Relaxed structures: Ir2Si

In Ir2Si, every Ir atom was replaced by Ni, Ru or Pt. Each began in the structure of Ir2Si, and the atoms and the lattice relaxed within its symmetry.

Ir2Si (Fm-3m), relaxed in r2SCAN (VASP):
{"group": "Fm-3m", "cell": {"a": 5.62}, "sites": [["Ir", "8c", 0.25, 0.25, 0.25], ["Si", "4a", 0, 0, 0]]}

Ir2Si (Fm-3m), relaxed in LDA (Quantum ESPRESSO):
{"group": "Fm-3m", "cell": {"a": 5.564}, "sites": [["Ir", "8c", 0.25, 0.25, 0.25], ["Si", "4a", 0, 0, 0]]}

Ir2Si (Fm-3m), relaxed in vdW-DF3-opt1 (Quantum ESPRESSO):
{"group": "Fm-3m", "cell": {"a": 5.622}, "sites": [["Ir", "8c", 0.25, 0.25, 0.25], ["Si", "4a", 0, 0, 0]]}

Ir2Si (Fm-3m), relaxed in LAK (VASP):
{"group": "Fm-3m", "cell": {"a": 5.653}, "sites": [["Ir", "8c", 0.25, 0.25, 0.25], ["Si", "4a", 0, 0, 0]]}

Ni2Si (Fm-3m), relaxed in r2SCAN (VASP):
{"group": "Fm-3m", "cell": {"a": 5.263}, "sites": [["Ni", "8c", 0.25, 0.25, 0.25], ["Si", "4a", 0, 0, 0]]}

Ni2Si (Fm-3m), relaxed in LDA (Quantum ESPRESSO):
{"group": "Fm-3m", "cell": {"a": 5.202}, "sites": [["Ni", "8c", 0.25, 0.25, 0.25], ["Si", "4a", 0, 0, 0]]}

Ni2Si (Fm-3m), relaxed in LAK (VASP):
{"group": "Fm-3m", "cell": {"a": 5.331}, "sites": [["Ni", "8c", 0.25, 0.25, 0.25], ["Si", "4a", 0, 0, 0]]}

Ru2Si (Fm-3m), relaxed in LDA (Quantum ESPRESSO):
{"group": "Fm-3m", "cell": {"a": 5.532}, "sites": [["Ru", "8c", 0.25, 0.25, 0.25], ["Si", "4a", 0, 0, 0]]}

Ru2Si (Fm-3m), relaxed in LAK (VASP):
{"group": "Fm-3m", "cell": {"a": 5.645}, "sites": [["Ru", "8c", 0.25, 0.25, 0.25], ["Si", "4a", 0, 0, 0]]}

Pt2Si (Fm-3m), relaxed in r2SCAN (VASP):
{"group": "Fm-3m", "cell": {"a": 5.699}, "sites": [["Pt", "8c", 0.25, 0.25, 0.25], ["Si", "4a", 0, 0, 0]]}

Pt2Si (Fm-3m), relaxed in LDA (Quantum ESPRESSO):
{"group": "Fm-3m", "cell": {"a": 5.637}, "sites": [["Pt", "8c", 0.25, 0.25, 0.25], ["Si", "4a", 0, 0, 0]]}

Pt2Si (Fm-3m), relaxed in vdW-DF3-opt1 (Quantum ESPRESSO):
{"group": "Fm-3m", "cell": {"a": 5.706}, "sites": [["Pt", "8c", 0.25, 0.25, 0.25], ["Si", "4a", 0, 0, 0]]}

Pt2Si (Fm-3m), relaxed in LAK (VASP):
{"group": "Fm-3m", "cell": {"a": 5.745}, "sites": [["Pt", "8c", 0.25, 0.25, 0.25], ["Si", "4a", 0, 0, 0]]}

Ni2Si (Fm-3m), held on the lattice of Ir2Si, spin-polarized, relaxed in r2SCAN (VASP):
{"group": "Fm-3m", "cell": {"a": 5.62}, "sites": [["Ni", "8c", 0.25, 0.25, 0.25], ["Si", "4a", 0, 0, 0]]}

Ni2Si (Fm-3m), held on the lattice of Ir2Si, spin-polarized, relaxed in PBEsol (VASP):
{"group": "Fm-3m", "cell": {"a": 5.602}, "sites": [["Ni", "8c", 0.25, 0.25, 0.25], ["Si", "4a", 0, 0, 0]]}

Ni2Si (Fm-3m), held on the lattice of Ir2Si, spin-polarized, relaxed in LDA (Quantum ESPRESSO):
{"group": "Fm-3m", "cell": {"a": 5.564}, "sites": [["Ni", "8c", 0.25, 0.25, 0.25], ["Si", "4a", 0, 0, 0]]}

Ni2Si (Fm-3m), held on the lattice of Ir2Si, spin-polarized, relaxed in LAK (VASP):
{"group": "Fm-3m", "cell": {"a": 5.653}, "sites": [["Ni", "8c", 0.25, 0.25, 0.25], ["Si", "4a", 0, 0, 0]]}
